Ba2Zn7In (P-4m2)

Ba2Zn7In was built from Ba2Zn7Al (P-4m2) by replacing Al by In.

The geometry is from r2SCAN (VASP, 520 eV cutoff) under symmetry constraints. Single-point runs followed with vdW-DF3-opt2 (Quantum ESPRESSO). Values from PBEsol (VASP) and the machine-learned potential PET-OMat-S follow a separate relaxation.

Computing times, on virtual CPUs of a shared Intel Xeon server
Method | k-points | One run
r2SCAN (VASP) | 7×7×3 | not given
r2SCAN (GPAW) | 7×7×3 | 9.8 min on 8 CPUs
PBEsol (VASP) | 7×7×3 | not given
vdW-DF3-opt2 (Quantum ESPRESSO) | 7×7×3 | not given
PET-OMat-S | n/a | under 1 s on 1 CPU
One run is the wall time to compute the 10-atom cell from scratch, at fixed geometry with those k-points, plus any analysis of its bands, orbitals and charges, which differs between methods.

vdW-DF3-opt2 is a nonlocal van der Waals functional of the third generation, whose exchange and kernel were fitted together to molecular dimers. The density of states is a broadened average over interpolated bands, and can be 20% or more from the value at the Fermi level itself.

The crystal is tetragonal (P-4m2). Its primitive cell in fractional coordinates:
a, b, c = 4.557, 4.557, 11.004 Å; α, β, γ = 90°, 90°, 90°
In 0 0 0.5
Zn 0 0 0
Zn 0.5 0.5 0
Zn 0.5 0.5 0.5
Zn 0 0.5 0.6386
Zn 0.5 0 0.3614
Zn 0 0.5 0.8861
Zn 0.5 0 0.1139
Ba 0 0.5 0.2409
Ba 0.5 0 0.7591

Property | Method and value
Formation energy (eV/atom) | r2SCAN gives −0.238, PBEsol gives −0.197, PET-OMat-S gives −0.214
Volume per atom (Å³) | r2SCAN gives 22.85, PBEsol gives 22.00, PET-OMat-S gives 23.69
Bulk modulus (GPa) | PET-OMat-S gives 38
Density of states at E_F (states/eV per atom) | r2SCAN gives 0.60, PBEsol gives 0.67, vdW-DF3-opt2 gives 0.67

It has no band gap in r2SCAN, and the states at the Fermi level are mainly Zn p.

At 0 K, PET-OMat-S finds no imaginary vibration in a supercell of 40 atoms.